Relaxed structures: Pb4CdS3Se2

Films of Pb4CdS3Se2 with (100) faces were cut to different thicknesses. Each has the bulk's composition, and bare surfaces. The in-plane lattice was held at the bulk's, and all atoms relaxed.

The (100) surface of Pb4CdS3Se2 (I4mm), 4.2 Å film, relaxed in r2SCAN (VASP):
20
Lattice="29.735 0 0 0 4.2354 0 0 0 15.0913" pbc="T T F"
Se 11.715 2.118 4.964
Pb 8.897 2.118 5.252
Pb 15.137 2.118 6.134
Pb 3.006 2.118 6.426
S 5.768 2.118 6.416
Cd 11.976 0 6.469
S 9.059 0 6.995
S 17.796 2.118 6.969
Pb 21.305 2.118 7.106
Se 29.15 2.118 7.268
Se 14.282 0 7.823
Pb 6.437 0 7.986
S 2.928 0 8.122
S 23.926 2.118 8.097
Cd 26.844 2.118 8.622
Pb 17.873 0 8.665
S 20.635 0 8.675
Pb 0.269 0 8.958
Pb 23.765 0 9.839
Se 26.582 0 10.128

The (100) surface of Pb4CdS3Se2 (I4mm), 4.2 Å film, relaxed in PBEsol (VASP):
20
Lattice="29.343 0 0 0 4.1823 0 0 0 15.0913" pbc="T T F"
Se 11.652 2.091 5.188
Pb 8.804 2.091 5.536
Pb 14.832 2.091 6.235
S 5.729 2.091 6.433
Pb 2.933 2.091 6.508
Cd 11.776 0 6.731
S 17.613 2.091 6.883
Pb 20.896 2.091 7.025
Se 28.818 2.091 7.083
S 8.989 0 7.276
S 23.661 2.091 7.816
Se 14.147 0 8.009
Pb 6.225 0 8.066
S 2.941 0 8.209
Cd 26.448 2.091 8.36
Pb 17.605 0 8.583
S 20.401 0 8.658
Pb 0.161 0 8.856
Pb 23.475 0 9.555
Se 26.323 0 9.903

The (100) surface of Pb4CdS3Se2 (I4mm), 6.3 Å film, relaxed in r2SCAN (VASP):
30
Lattice="29.735 0 0 0 4.2354 0 0 0 17.1826" pbc="T T F"
Se 29.071 2.118 6.388
Pb 15.347 2.118 6.498
Pb 21.224 2.118 6.527
S 23.867 2.118 6.524
Pb 3.056 2.118 6.604
S 5.571 2.118 6.596
Pb 9.184 2.118 6.647
S 17.897 2.118 6.585
Se 11.853 2.118 6.722
Cd 26.542 2.118 6.753
S 2.862 0 8.591
Pb 5.843 0 8.591
S 8.942 0 8.591
Cd 11.988 0 8.591
Se 14.907 0 8.591
Pb 18.015 0 8.591
S 20.928 0 8.591
Pb 23.837 0 8.591
Se 26.609 0 8.591
Pb 29.475 0 8.591
Cd 26.542 2.118 10.429
Pb 9.184 2.118 10.536
Se 11.853 2.118 10.46
Pb 3.056 2.118 10.578
S 5.571 2.118 10.586
S 17.897 2.118 10.597
Pb 15.347 2.118 10.685
Pb 21.224 2.118 10.656
S 23.867 2.118 10.658
Se 29.071 2.118 10.795

The (100) surface of Pb4CdS3Se2 (I4mm), 6.3 Å film, relaxed in PBEsol (VASP):
30
Lattice="29.343 0 0 0 4.1823 0 0 0 17.1826" pbc="T T F"
Pb 15.148 2.091 6.503
Pb 20.813 2.091 6.547
S 23.533 2.091 6.542
Se 28.694 2.091 6.452
Pb 3.019 2.091 6.632
S 5.537 2.091 6.621
S 17.746 2.091 6.595
Pb 9.084 2.091 6.654
Se 11.765 2.091 6.739
Cd 26.122 2.091 6.782
S 2.798 0 8.591
Pb 5.817 0 8.591
S 8.828 0 8.591
Cd 11.855 0 8.591
Se 14.723 0 8.591
Pb 17.764 0 8.591
S 20.63 0 8.591
Pb 23.478 0 8.591
Se 26.266 0 8.591
Pb 29.076 0 8.591
Se 11.765 2.091 10.444
Cd 26.122 2.091 10.4
Pb 9.084 2.091 10.529
Pb 3.019 2.091 10.55
S 5.537 2.091 10.561
S 17.746 2.091 10.588
Pb 20.813 2.091 10.635
S 23.533 2.091 10.64
Pb 15.148 2.091 10.68
Se 28.694 2.091 10.731

The (100) surface of Pb4CdS3Se2 (I4mm), 8.4 Å film, relaxed in r2SCAN (VASP):
40
Lattice="29.735 0 0 0 4.2354 0 0 0 19.2739" pbc="T T F"
Se 11.882 2.118 5.744
Pb 8.936 2.118 5.847
Pb 14.815 2.118 5.804
Pb 3.093 2.118 6.533
S 5.835 2.118 6.528
S 18.046 2.118 6.542
Pb 20.784 2.118 6.557
Se 29.168 2.118 6.976
S 24.247 2.118 7.252
Cd 11.826 0 7.486
S 9.022 0 7.575
Se 14.765 0 7.666
Cd 26.69 2.118 7.846
S 3.055 0 8.264
Pb 6.05 0 8.288
Pb 17.814 0 8.292
S 20.811 0 8.296
Pb 29.655 0 8.849
Pb 23.828 0 8.975
Se 11.897 2.118 9.6
Se 26.764 0 9.674
Pb 8.961 2.118 10.299
Pb 14.787 2.118 10.425
Pb 2.946 2.118 10.982
S 5.943 2.118 10.978
S 17.922 2.118 11.009
Pb 20.917 2.118 10.986
Cd 11.822 0 11.428
Se 29.633 2.118 11.608
S 23.889 2.118 11.699
Cd 26.694 2.118 11.788
S 9.38 0 12.022
Se 14.301 0 12.298
S 3.179 0 12.732
Pb 5.916 0 12.717
Pb 17.961 0 12.741
S 20.702 0 12.746
Pb 23.803 0 13.427
Se 26.75 0 13.53
Pb 29.682 0 13.47

The (100) surface of Pb4CdS3Se2 (I4mm), 8.4 Å film, relaxed in PBEsol (VASP):
40
Lattice="29.343 0 0 0 4.1823 0 0 0 19.2739" pbc="T T F"
Se 11.733 2.091 5.739
Pb 8.789 2.091 5.911
Pb 14.693 2.091 5.899
S 5.741 2.091 6.54
S 17.804 2.091 6.548
Pb 2.997 2.091 6.65
Pb 20.555 2.091 6.661
Se 28.797 2.091 7.003
S 23.902 2.091 7.304
Cd 11.675 0 7.46
S 8.893 0 7.646
Se 14.568 0 7.768
Cd 26.336 2.091 7.906
Pb 5.973 0 8.311
Pb 17.584 0 8.318
S 2.992 0 8.39
S 20.54 0 8.404
Pb 29.273 0 8.894
Pb 23.516 0 9.051
Se 11.74 2.091 9.547
Se 26.411 0 9.727
Pb 8.845 2.091 10.223
Pb 14.601 2.091 10.38
S 5.869 2.091 10.87
S 17.663 2.091 10.884
Pb 2.913 2.091 10.955
Pb 20.644 2.091 10.963
Cd 11.665 0 11.368
Se 29.239 2.091 11.506
S 23.565 2.091 11.628
Cd 26.346 2.091 11.814
S 9.23 0 11.97
Se 14.126 0 12.271
Pb 5.884 0 12.613
Pb 17.669 0 12.624
S 3.133 0 12.726
S 20.412 0 12.734
Pb 0.022 0 13.375
Pb 23.461 0 13.363
Se 26.405 0 13.535
